Crystal record: TiNb2B2 (P4/mbm)

The starting structure is a calculated one from the Open Quantum Materials Database.

Method
VASP relaxed the cell in r2SCAN, with PBE PAW potentials (B, Ti_sv, Nb_sv), a 520 eV cutoff, Gaussian smearing of 0.1 eV. A copy was also relaxed with PBEsol (VASP) and the machine-learned potential MACE-MPA-0.

Computing times, on virtual CPUs of a shared Intel Xeon server
Method | k-points | One run
r2SCAN (VASP) | 6×6×10 | not given
r2SCAN (GPAW) | 6×6×10 | 2.9 min on 8 CPUs
PBEsol (VASP) | 6×6×10 | not given
mBEEF (VASP) | 6×6×10 | not given
MACE-MPA-0 | n/a | under 1 s on 1 CPU
PBEsol+DMFT (w2dynamics) | 10×6×6 | not given
One run is the wall time to compute the 10-atom cell from scratch, at fixed geometry with those k-points, plus any analysis of its bands, orbitals and charges, which differs between methods. DMFT's k-points and times are for primitive cells, which can have fewer atoms, and one run covers its bands and all the iterations of its loop.

The density of states is a broadened average over interpolated bands, and can be 20% or more from the value at the Fermi level itself.

Structure
The crystal is tetragonal (P4/mbm). Its primitive cell in fractional coordinates:
a, b, c = 6.124, 6.124, 3.276 Å; α, β, γ = 90°, 90°, 90°
B 0.3945 0.8945 0
B 0.6055 0.1055 0
B 0.1055 0.3945 0
B 0.8945 0.6055 0
Ti 0 0 0
Ti 0.5 0.5 0
Nb 0.1788 0.6788 0.5
Nb 0.8212 0.3212 0.5
Nb 0.3212 0.1788 0.5
Nb 0.6788 0.8212 0.5

Properties
Property | r2SCAN | PBEsol | MACE-MPA-0
Formation energy (eV/atom) | −0.722 | −0.723 | −0.682
Volume per atom (Å³) | 12.28 | 12.01 | 12.30
Bulk modulus (GPa) | n/a | 234 | 253
Density of states at E_F (states/eV per atom) | 0.66 | 0.66 | n/a
Shear modulus (GPa) | n/a | 161 | 155
Debye temperature from elasticity (K) | n/a | 687 | 678
Highest phonon at Γ (cm⁻¹) | n/a | 698 | 676

It has no band gap in r2SCAN, and the states at the Fermi level are mainly Nb d and Ti d. Dynamical mean-field theory (PBEsol+DMFT in w2dynamics; U = 3 eV and J = 0.48 eV on Nb d; U = 3.7 eV and J = 0.57 eV on Ti d) describes the paramagnet at 600 K. Such results depend on U and J. The paramagnet is a Fermi liquid. It has a mass enhancement of 1.1 and no large unscreened d moment.

Stability
At 0 K, PBEsol finds no imaginary vibration at the zone centre.